Relaxed structures: NaSnN

In NaSnN, every Na atom was replaced by Li or Ag. Each began in the structure of NaSnN, and the atoms and the lattice relaxed within its symmetry.

NaSnN (P63mc), relaxed in LDA (SIESTA):
{"group": "P6_3mc", "cell": {"a": 3.313, "c": 10.687}, "sites": [["N", "2b", "1/3", "2/3", 0.3982], ["Na", "2b", "1/3", "2/3", 0.756], ["Sn", "2a", 0, 0, 0.0012]]}

LiSnN (P63mc), relaxed in r2SCAN (VASP):
{"group": "P6_3mc", "cell": {"a": 3.245, "c": 9.949}, "sites": [["Li", "2b", "1/3", "2/3", 0.7694], ["N", "2b", "1/3", "2/3", 0.3851], ["Sn", "2a", 0, 0, 0.0009]]}

LiSnN (P63mc), relaxed in LDA (SIESTA):
{"group": "P6_3mc", "cell": {"a": 3.231, "c": 9.756}, "sites": [["Li", "2b", "1/3", "2/3", 0.7685], ["N", "2b", "1/3", "2/3", 0.3827], ["Sn", "2a", 0, 0, 0.0042]]}

AgSnN (P63mc), unstable to distortion according to a learned potential, relaxed in r2SCAN (VASP):
{"group": "P6_3mc", "cell": {"a": 3.278, "c": 10.602}, "sites": [["Ag", "2b", "1/3", "2/3", 0.728], ["N", "2b", "1/3", "2/3", 0.4158], ["Sn", "2a", 0, 0, 0.0116]]}

AgSnN (P63mc), unstable to distortion according to a learned potential, relaxed in PBEsol (VASP):
{"group": "P6_3mc", "cell": {"a": 3.253, "c": 10.411}, "sites": [["Ag", "2b", "1/3", "2/3", 0.7286], ["N", "2b", "1/3", "2/3", 0.4132], ["Sn", "2a", 0, 0, 0.0136]]}

AgSnN (P63mc), unstable to distortion according to a learned potential, relaxed in LDA (SIESTA):
{"group": "P6_3mc", "cell": {"a": 3.241, "c": 10.235}, "sites": [["Ag", "2b", "1/3", "2/3", 0.7315], ["N", "2b", "1/3", "2/3", 0.4089], ["Sn", "2a", 0, 0, 0.015]]}

AgSnN (P63mc), held on the lattice of NaSnN, relaxed in r2SCAN (VASP):
{"group": "P6_3mc", "cell": {"a": 3.333, "c": 10.862}, "sites": [["Ag", "2b", "1/3", "2/3", 0.726], ["N", "2b", "1/3", "2/3", 0.4194], ["Sn", "2a", 0, 0, 0.01]]}

AgSnN (P63mc), held on the lattice of NaSnN, relaxed in PBEsol (VASP):
{"group": "P6_3mc", "cell": {"a": 3.321, "c": 10.886}, "sites": [["Ag", "2b", "1/3", "2/3", 0.7241], ["N", "2b", "1/3", "2/3", 0.4199], ["Sn", "2a", 0, 0, 0.0114]]}

AgSnN (P63mc), held on the lattice of NaSnN, relaxed in LDA (SIESTA):
{"group": "P6_3mc", "cell": {"a": 3.313, "c": 10.688}, "sites": [["Ag", "2b", "1/3", "2/3", 0.7292], ["N", "2b", "1/3", "2/3", 0.4141], ["Sn", "2a", 0, 0, 0.0121]]}
